Relaxed structures: Ba2LaAu

Films of Ba2LaAu with (110) faces were cut to different thicknesses. Each has the bulk's composition, and bare surfaces. Indices refer to the conventional cell of the ordered crystal (P4mm). The in-plane lattice was held at the bulk's, and all atoms relaxed.

Ba2LaAu (P4mm), relaxed in r2SCAN+rVV10:
{"group": "P4mm", "cell": {"a": 3.945, "c": 10.696}, "sites": [["Au", "1b", 0.5, 0.5, 0.2065], ["Ba", "1a", 0, 0, 0.006], ["Ba", "1b", 0.5, 0.5, 0.6506], ["La", "1a", 0, 0, 0.3381]]}

The (110) surface of Ba2LaAu (P4mm), 5.5 Å film, relaxed in r2SCAN:
8
Lattice="10.8174 0 0 0 5.6287 0 0 0 15.7677" pbc="T T F"
Ba 3.897 0 6.28
Ba 10.726 2.814 6.321
La 7.052 2.814 6.632
Au 8.6 0 6.716
La 7.052 0 9.136
Au 8.6 2.814 9.051
Ba 10.726 0 9.446
Ba 3.897 2.814 9.488

The (110) surface of Ba2LaAu (P4mm), 5.5 Å film, relaxed in PBEsol:
8
Lattice="10.2448 0 0 0 5.5311 0 0 0 15.7677" pbc="T T F"
Ba 3.686 0 6.343
Ba 10.229 2.766 6.357
La 6.612 2.766 6.622
Au 8.145 0 6.742
Au 8.145 2.766 9.026
La 6.612 0 9.146
Ba 10.229 0 9.411
Ba 3.686 2.766 9.424

The (110) surface of Ba2LaAu (P4mm), 8.3 Å film, relaxed in r2SCAN:
12
Lattice="10.8174 0 0 0 5.6287 0 0 0 18.5354" pbc="T T F"
Ba 4.142 0 5.958
Ba 10.623 2.814 6.193
Au 8.41 0 6.635
La 7.064 2.814 7.013
La 6.947 0 9.268
Ba 10.806 0 9.268
Ba 3.542 2.814 9.268
Au 9.051 2.814 9.268
La 7.064 2.814 11.522
Au 8.41 0 11.901
Ba 10.623 2.814 12.343
Ba 4.142 0 12.577

The (110) surface of Ba2LaAu (P4mm), 8.3 Å film, relaxed in PBEsol:
12
Lattice="10.2448 0 0 0 5.5311 0 0 0 18.5354" pbc="T T F"
Ba 4.017 0 5.965
Ba 10.124 2.766 6.212
Au 7.942 0 6.72
La 6.649 2.766 7.112
Ba 0.026 0 9.268
La 6.291 0 9.268
Ba 3.296 2.766 9.268
Au 8.696 2.766 9.268
La 6.649 2.766 11.423
Au 7.942 0 11.816
Ba 10.124 2.766 12.323
Ba 4.017 0 12.57

The (110) surface of Ba2LaAu (P4mm), 11.1 Å film, relaxed in r2SCAN:
16
Lattice="10.8174 0 0 0 5.6287 0 0 0 21.3031" pbc="T T F"
Ba 4.027 0 5.937
Ba 10.653 2.814 6.166
Au 8.507 0 6.617
La 7.092 2.814 6.698
Ba 3.769 2.814 9.099
Ba 10.788 0 9.185
La 7.123 0 9.278
Au 8.591 2.814 9.255
Au 8.591 0 12.048
La 7.123 2.814 12.025
Ba 10.788 2.814 12.118
Ba 3.769 0 12.205
La 7.092 0 14.605
Au 8.507 2.814 14.686
Ba 10.653 0 15.137
Ba 4.027 2.814 15.366

The (110) surface of Ba2LaAu (P4mm), 11.1 Å film, relaxed in PBEsol:
16
Lattice="10.2448 0 0 0 5.5311 0 0 0 21.3031" pbc="T T F"
Ba 3.826 0 6.096
Ba 10.181 2.766 6.263
Au 8.039 0 6.681
La 6.681 2.766 6.741
Ba 0.015 0 9.208
Ba 3.564 2.766 9.164
La 6.631 0 9.317
Au 8.163 2.766 9.273
Au 8.163 0 12.03
La 6.631 2.766 11.986
Ba 3.564 0 12.139
Ba 0.015 2.766 12.095
La 6.681 0 14.562
Au 8.039 2.766 14.622
Ba 10.181 0 15.041
Ba 3.826 2.766 15.207

The (110) surface of Ba2LaAu (P4mm), 13.8 Å film, relaxed in r2SCAN:
20
Lattice="10.8174 0 0 0 5.6287 0 0 0 24.0708" pbc="T T F"
Ba 4.06 0 5.892
Ba 10.664 2.814 6.114
Au 8.489 0 6.585
La 7.112 2.814 6.673
Ba 3.785 2.814 9.033
Ba 10.756 0 9.145
La 7.108 0 9.278
Au 8.57 2.814 9.253
Ba 3.739 0 12.035
Au 8.602 0 12.035
La 7.163 2.814 12.035
Ba 10.781 2.814 12.035
La 7.108 0 14.793
Au 8.57 2.814 14.818
Ba 10.756 0 14.926
Ba 3.785 2.814 15.037
La 7.112 2.814 17.398
Au 8.489 0 17.485
Ba 10.664 2.814 17.957
Ba 4.06 0 18.179

The (110) surface of Ba2LaAu (P4mm), 13.8 Å film, relaxed in PBEsol:
20
Lattice="10.2448 0 0 0 5.5311 0 0 0 24.0708" pbc="T T F"
Ba 3.856 0 6.07
Ba 10.177 2.766 6.22
Au 8.03 0 6.662
La 6.695 2.766 6.757
Ba 3.596 2.766 9.133
Ba 10.234 0 9.187
La 6.619 0 9.328
Au 8.147 2.766 9.3
Ba 3.552 0 12.035
Au 8.153 0 12.035
Ba 0.012 2.766 12.035
La 6.691 2.766 12.035
La 6.619 0 14.743
Au 8.147 2.766 14.771
Ba 10.234 0 14.884
Ba 3.596 2.766 14.938
La 6.695 2.766 17.314
Au 8.03 0 17.409
Ba 10.177 2.766 17.851
Ba 3.856 0 18.001

The (110) surface of Ba2LaAu (P4mm), 13.8 Å film, relaxed in r2SCAN+rVV10:
20
Lattice="10.6921 0 0 0 5.5801 0 0 0 24.0708" pbc="T T F"
Ba 4.001 0 5.915
Ba 10.545 2.79 6.146
Au 8.393 0 6.624
La 7.011 2.79 6.695
Ba 3.739 2.79 9.058
Ba 10.645 0 9.169
La 7.01 0 9.305
Au 8.482 2.79 9.262
Ba 3.684 0 12.035
Au 8.532 0 12.035
La 7.08 2.79 12.035
Ba 10.672 2.79 12.035
La 7.01 0 14.766
Au 8.482 2.79 14.809
Ba 10.645 0 14.902
Ba 3.739 2.79 15.013
Au 8.393 0 17.447
La 7.011 2.79 17.375
Ba 10.545 2.79 17.925
Ba 4.001 0 18.156
